Monoclinic MoReSe4 from first principles

The starting structure is that of MoS2 (R3m), with S replaced by Se and half of the Mo replaced by Re in one ordered arrangement.

How was it computed?
Structure relaxed by PBE+D3(BJ) in a DFT program.

Computing times, on virtual CPUs of a shared Intel Xeon (Granite Rapids) server
Method | k-points | One run
PBE+D3(BJ) | 11×7×11 | 2.8 min on 4 CPUs
r2SCAN | 11×7×11 | 2.6 min on 2 CPUs
One run is the wall time to compute the 6-atom cell from scratch, at fixed geometry with those k-points, plus any analysis of its bands, orbitals and charges, which differs between methods.

The density of states is a broadened average over interpolated bands, and can be 20% or more from the value at the Fermi level itself. The k-mesh alone can make changes of about 3% in the density of states, so its trend here is hardly resolved.

Where are the atoms?
The crystal is monoclinic (Cm). Its primitive cell in POSCAR format:
MoReSe4
1.0
0 3.229 0
-0.8152 0 5.6247
6.4684 -1.6145 -0.0593
Se Mo Re
4 1 1
Direct
0.8749 0.2888 0.7498
0.1258 0.3743 0.2515
0.3616 0.7855 0.7232
0.6388 0.8833 0.2776
0.0001 0.9759 0.0001
0.5009 0.5262 0.0018

What does the calculation predict?
Property | PBE+D3(BJ)
Formation energy (eV/atom) | −0.408
Volume per atom (Å³) | 19.55
Density of states at E_F (states/eV per atom) | 0.41

It has no band gap in PBE+D3(BJ), and the states at the Fermi level are mainly Re d and Mo d.